Tetragonal YPt2CdP from first principles

This crystal was built from YPt2InSb (P4/nmm; itself made from LaPt2Si2 by substitution) by replacing Sb by P, then replacing In by Cd.

Method
The geometry is from PBEsol (VASP, 450 eV cutoff) under symmetry constraints. Values from the machine-learned potential PET-MAD-S 1.6, r2SCAN (our DFT code) and PBE (our DFT code) follow a separate relaxation.

Computing times, on virtual CPUs of a shared Intel Xeon (Granite Rapids) server
Method | k-points | One run
PBEsol (VASP) | 8×8×3 | not given
PBE (our DFT code) | 8×8×3 | 27 s on 1 CPU
r2SCAN (our DFT code) | 8×8×3 | 47 s on 1 CPU
PET-MAD-S 1.6 | n/a | under 1 s on 1 CPU
One run is the wall time to compute the 10-atom cell from scratch, at fixed geometry with those k-points, plus any analysis of its bands, orbitals and charges, which differs between methods.

A machine-learned potential finds that this structure, once disturbed, distorts and gains at least 111 meV per atom. The density of states is a broadened average over interpolated bands, and can be 20% or more from the value at the Fermi level itself. The formation energy's elemental references include orthorhombic P.

Structure
Tetragonal, P4/nmm (No. 129, origin choice 1), with a = 4.372 Å, c = 9.942 Å
Y 2c (0, 1/2, 0.264)
Cd 2c (1/2, 0, 0.151)
P 2b (0, 0, 1/2)
Pt 2a (0, 0, 0), 2c (1/2, 0, 0.412)

Stability
At 0 K, PET-MAD-S 1.6 finds it unstable, with imaginary vibration at the zone centre (down to 41i cm⁻¹).

Properties
Method | Formation energy (eV/atom) | Volume per atom (Å³) | Density of states at E_F (states/eV per atom)
PBEsol | −0.636 | 19.00 | 0.47
PET-MAD-S 1.6 | −0.725 | 19.70 | n/a
r2SCAN | −0.712 | 19.38 | 0.45
PBE | −0.627 | 19.78 | 0.48

It has no band gap in PBEsol, and the states at the Fermi level are mainly Pt d and Y d.